Relaxed structures: TaMo3Se6Te2

One point defect at a time was put into TaMo3Se6Te2: Se vacancy (site 5 of 6); Mo vacancy (site 3 of 3); Mo interstitial. The perfect cell has 24 atoms. Its lattice was held, and the atoms relaxed.

TaMo3Se6Te2 (P1), relaxed in r2SCAN+rVV10:
24
Lattice="0 6.8055 0 -1.2018 -3.4027 5.7671 13.6253 -1.7014 -0.063" pbc="T T T"
Se 5.092 1.701 0.065
Se 5.092 5.104 0.065
Se 11.835 0 0.576
Se 11.835 3.403 0.576
Mo 10.025 -1.701 1.151
Mo 10.025 1.701 1.151
Mo 3.093 1.701 1.634
Mo 3.093 5.104 1.634
Te 1.072 0 2.25
Te 1.072 3.403 2.25
Te 7.767 -1.701 2.681
Te 7.767 1.702 2.681
Se 4.434 0 2.961
Se 4.434 3.403 2.961
Se 11.221 -1.701 3.411
Se 11.221 1.701 3.411
Ta 9.44 -3.402 4.083
Ta 9.44 0 4.083
Mo 2.47 0 4.578
Mo 2.47 3.403 4.578
Se 0.68 -1.701 5.176
Se 0.68 1.701 5.176
Se 7.412 -3.403 5.657
Se 7.412 0 5.657

A neutral Se vacancy (site 5 of 6) in TaMo3Se6Te2 (P1), 24-atom cell, relaxed in r2SCAN+rVV10:
23
Lattice="0 6.8055 0 -1.2018 -3.4027 5.7671 13.6253 -1.7014 -0.063" pbc="T T T"
Se 5.08 1.704 0.084
Se 5.086 5.101 0.091
Se 11.821 0.032 0.547
Se 11.821 3.371 0.548
Mo 10.048 -1.701 1.099
Mo 10.019 1.701 1.309
Mo 3.084 1.702 1.661
Mo 3.083 5.103 1.66
Te 1.064 0 2.27
Te 1.061 3.402 2.284
Te 7.627 1.701 2.641
Te 7.837 -1.701 2.693
Se 4.425 -0.003 2.987
Se 4.426 3.405 2.989
Se 11.195 -1.701 3.384
Ta 9.473 -3.562 3.964
Ta 9.474 0.16 3.964
Mo 2.456 0.001 4.6
Mo 2.462 3.401 4.606
Se 0.671 -1.702 5.203
Se 0.67 1.702 5.203
Se 7.479 -3.359 5.624
Se 7.479 -0.044 5.624

A neutral Se vacancy (site 5 of 6) in TaMo3Se6Te2 (P1), 24-atom cell, relaxed in rVV10:
23
Lattice="0 6.9035 0.0002 -1.2194 -3.4516 5.8538 13.6997 -1.7259 -0.0899" pbc="T T T"
Se 5.128 1.73 0.081
Se 5.135 5.175 0.089
Se 11.908 0.032 0.534
Se 11.908 3.418 0.534
Mo 10.104 -1.727 1.096
Mo 10.071 1.725 1.316
Mo 3.098 1.728 1.681
Mo 3.097 5.177 1.68
Te 1.042 0.002 2.298
Te 1.038 3.452 2.314
Te 7.86 -1.726 2.711
Te 7.631 1.725 2.658
Se 4.462 -0.002 3.029
Se 4.463 3.456 3.031
Se 11.275 -1.727 3.418
Ta 9.525 -3.623 3.999
Ta 9.525 0.17 3.999
Mo 2.46 0.003 4.665
Mo 2.466 3.451 4.672
Se 0.642 -1.726 5.276
Se 0.64 1.728 5.276
Se 7.495 -3.41 5.685
Se 7.495 -0.043 5.685

A neutral Mo vacancy (site 3 of 3) in TaMo3Se6Te2 (P1), 24-atom cell, relaxed in r2SCAN+rVV10:
23
Lattice="0 6.8055 0 -1.2018 -3.4027 5.7671 13.6253 -1.7014 -0.063" pbc="T T T"
Se 11.798 -0.028 0.605
Se 11.77 3.431 0.575
Mo 9.998 1.699 1.132
Mo 9.973 -1.698 1.248
Mo 3.203 5.101 1.596
Te 0.988 -0.263 2.345
Te 0.965 3.692 2.355
Te 7.647 -1.709 2.718
Te 7.771 1.707 2.7
Se 4.32 0.088 2.772
Se 4.301 3.289 2.759
Se 11.152 1.698 3.426
Se 11.251 -1.705 3.46
Ta 9.409 -3.333 4.1
Ta 9.398 -0.08 4.069
Mo 2.533 -0.095 4.59
Mo 2.534 3.507 4.588
Se 0.785 1.704 5.112
Se 0.882 -1.697 5.531
Se 4.172 -1.7 5.564
Se 7.386 -3.428 5.686
Se 7.388 0.024 5.683
Se 3.954 1.704 5.732

A neutral Mo vacancy (site 3 of 3) in TaMo3Se6Te2 (P1), 24-atom cell, relaxed in rVV10:
23
Lattice="0 6.9035 0.0002 -1.2194 -3.4516 5.8538 13.6997 -1.7259 -0.0899" pbc="T T T"
Se 11.894 -0.024 0.598
Se 11.853 3.479 0.563
Mo 10.051 1.719 1.133
Mo 10.027 -1.714 1.237
Mo 3.219 5.173 1.611
Te 0.978 -0.243 2.366
Te 0.951 3.722 2.375
Te 7.666 -1.735 2.735
Te 7.782 1.732 2.723
Se 4.358 0.092 2.81
Se 4.337 3.331 2.795
Se 11.323 -1.729 3.492
Se 11.23 1.723 3.464
Ta 9.442 -0.076 4.113
Ta 9.454 -3.388 4.156
Mo 2.536 -0.092 4.655
Mo 2.537 3.553 4.652
Se 0.753 1.729 5.186
Se 0.845 -1.721 5.596
Se 4.201 -1.725 5.649
Se 7.389 -3.473 5.749
Se 7.398 0.022 5.748
Se 3.987 1.728 5.814

A neutral Mo interstitial in TaMo3Se6Te2 (P1), 24-atom cell, relaxed in r2SCAN+rVV10 (doubtful: the cells may differ in a second way, such as a distortion that only some of them made, so their differences needn't come from the stated change):
25
Lattice="0 6.8055 0 -1.2018 -3.4027 5.7671 13.6253 -1.7014 -0.063" pbc="T T T"
Mo 3.331 1.729 0.577
Mo 3.33 5.077 0.577
Se 8.513 -0.001 0.911
Se 8.512 3.403 0.912
Te 1.336 0 1.126
Te 1.304 3.403 1.193
Se 11.713 0.016 1.579
Se 11.713 3.386 1.58
Se 4.696 -0.001 1.87
Se 4.703 3.404 1.897
Mo 9.933 -1.702 2.177
Mo 9.925 1.701 2.214
Mo 13.008 -1.701 2.863
Mo 2.741 0 3.488
Mo 2.715 3.403 3.491
Te 7.674 -1.701 3.691
Te 7.637 1.701 3.666
Se 0.922 -1.676 4.106
Se 0.922 1.677 4.105
Se 11.164 1.701 4.433
Se 11.076 -1.701 4.459
Se 4.132 -1.699 4.771
Se 4.131 1.699 4.772
Ta 9.317 -3.447 5.087
Ta 9.317 0.044 5.088

A neutral Mo interstitial in TaMo3Se6Te2 (P1), 24-atom cell, relaxed in rVV10 (doubtful: the cells may differ in a second way, such as a distortion that only some of them made, so their differences needn't come from the stated change):
25
Lattice="0 6.9035 0.0002 -1.2194 -3.4516 5.8538 13.6997 -1.7259 -0.0899" pbc="T T T"
Mo 3.38 1.758 0.589
Mo 3.378 5.146 0.589
Se 8.507 -0.002 0.898
Se 8.507 3.453 0.898
Te 1.346 0.001 1.128
Te 1.315 3.452 1.211
Se 11.765 0.021 1.576
Se 11.766 3.43 1.577
Se 4.767 -0.001 1.897
Se 4.782 3.454 1.925
Mo 9.954 -1.726 2.185
Mo 9.94 1.726 2.228
Mo 13.074 -1.726 2.884
Mo 2.776 0.001 3.535
Mo 2.759 3.452 3.538
Te 7.661 -1.726 3.723
Te 7.613 1.725 3.695
Se 0.93 -1.704 4.168
Se 0.929 1.705 4.168
Se 11.115 -1.726 4.507
Se 11.213 1.725 4.475
Se 4.195 -1.72 4.844
Se 4.193 1.721 4.846
Ta 9.327 -3.504 5.135
Ta 9.328 0.052 5.137
